Crystal record: NaPb4Ta3O12 (Im-3m)

NaPb4Ta3O12 was derived from NaBa4Ta3O12 (Im-3m) by replacing Ba by Pb.

How was it computed?
HSE06: hybrid DFT (our DFT code), gave the structure
r2SCAN: meta-GGA DFT (our DFT code), relaxed for itself
MACE-MPA-0: machine-learned potential, relaxed for itself

Computing times, on virtual CPUs of a shared AMD EPYC server
Method | k-points | One run
HSE06 (our DFT code) | 4×4×4 | 98 s on 4 CPUs
r2SCAN (our DFT code) | 4×4×4 | 76 s on 1 CPU
r2SCAN+rVV10 (our DFT code) | 4×4×4 | 24 s on 1 CPU
MN12-SX (VASP) | 2×2×2 | not given
HSE06+BSE (VASP) | 4×4×4 | not given
MACE-MPA-0 | n/a | under 1 s on 1 CPU
One run is the wall time to compute the 20-atom cell from scratch, at fixed geometry with those k-points, plus any analysis of its bands, orbitals and charges, which differs between methods. The time of a method with +BSE in its name includes its semilocal bands and screening, but not the run whose gap it borrows.

A machine-learned potential finds that this structure, once disturbed, distorts and gains at least 102 meV per atom. Spin-orbit coupling is left out of the properties listed below, though the crystal holds Pb.

Where are the atoms?
data_NaPb4Ta3O12
_symmetry_space_group_name_H-M 'Im-3m'
_symmetry_Int_Tables_number 229
_cell_length_a 8.157
_cell_length_b 8.157
_cell_length_c 8.157
_cell_angle_alpha 90
_cell_angle_beta 90
_cell_angle_gamma 90
loop_
_atom_site_label
_atom_site_fract_x
_atom_site_fract_y
_atom_site_fract_z
O1 0 0.25 0.5
O2 0 0 0.2683
Na1 0 0 0
Pb1 0.25 0.25 0.25
Ta1 0 0 0.5

Na has 6 O at 2.19 Å; Ta has 6 O at 1.89 to 2.04 Å.

What does the calculation predict?
Property | Method and value
Band gap (eV) | HSE06 gives 3.37, r2SCAN gives 2.75
Formation energy (eV/atom) | HSE06 gives −2.035, r2SCAN gives −2.228, MACE-MPA-0 gives −2.182
Volume per atom (Å³) | HSE06 gives 13.57, r2SCAN gives 13.57, MACE-MPA-0 gives 14.12
Bulk modulus (GPa) | MACE-MPA-0 gives 135
Harmonic-mean electron mass (m_e) | HSE06 gives 0.273, r2SCAN gives 0.280
Harmonic-mean hole mass (m_e) | HSE06 gives 0.50, r2SCAN gives 0.57

In HSE06 the gap is direct. Excitons were added by the Bethe-Salpeter equation (HSE06+BSE, in VASP), on r2SCAN bands moved rigidly to the gap of HSE06. The equation's k-mesh and limited bands can put its refractive index 5% off, or 10% near the absorption edge. HSE06's gap is often 1 to 3 eV too narrow in a wide-gap crystal, and about 1 eV in a thin film, which puts the excitons too low by as much, and an index up to 15% too high. In HSE06+BSE, the mean refractive index at 589 nm is 2.67.

What is known of its stability?
At 0 K, PBEsol in our DFT code finds it unstable, with imaginary vibration at the zone centre (down to 216i cm⁻¹).